Relaxed structures: ZnGeSi2N4

A uniaxial stress strained ZnGeSi2N4 along [001]. Positive strain is tensile. Indices refer to the conventional cell of the ordered crystal (I-4). The atoms and the rest of the lattice relaxed, so that the only stress is the imposed one.

ZnGeSi2N4 (I-4), -1% uniaxial strain along [001], relaxed in PBEsol (Quantum ESPRESSO):
{"group": "I-4", "cell": {"a": 4.707, "c": 8.051}, "sites": [["Ge", "2c", 0, 0.5, 0.25], ["N", "8g", 0.1721, 0.7354, 0.6166], ["Si", "2b", 0, 0, 0.5], ["Si", "2d", 0, 0.5, 0.75], ["Zn", "2a", 0, 0, 0]]}

ZnGeSi2N4 (I-4), -2% uniaxial strain along [001], relaxed in PBEsol (Quantum ESPRESSO):
{"group": "I-4", "cell": {"a": 4.726, "c": 7.969}, "sites": [["Ge", "2c", 0, 0.5, 0.25], ["N", "8g", 0.1721, 0.7352, 0.6163], ["Si", "2b", 0, 0, 0.5], ["Si", "2d", 0, 0.5, 0.75], ["Zn", "2a", 0, 0, 0]]}

ZnGeSi2N4 (I-4), -3% uniaxial strain along [001], relaxed in PBEsol (Quantum ESPRESSO):
{"group": "I-4", "cell": {"a": 4.744, "c": 7.888}, "sites": [["Ge", "2c", 0, 0.5, 0.25], ["N", "8g", 0.1722, 0.735, 0.6161], ["Si", "2b", 0, 0, 0.5], ["Si", "2d", 0, 0.5, 0.75], ["Zn", "2a", 0, 0, 0]]}

ZnGeSi2N4 (I-4), -3% uniaxial strain along [001], other dimensions held, relaxed in PBEsol (Quantum ESPRESSO):
{"group": "I-4", "cell": {"a": 4.69, "c": 7.888}, "sites": [["Ge", "2c", 0, 0.5, 0.25], ["N", "8g", 0.174, 0.7348, 0.6161], ["Si", "2b", 0, 0, 0.5], ["Si", "2d", 0, 0.5, 0.75], ["Zn", "2a", 0, 0, 0]]}
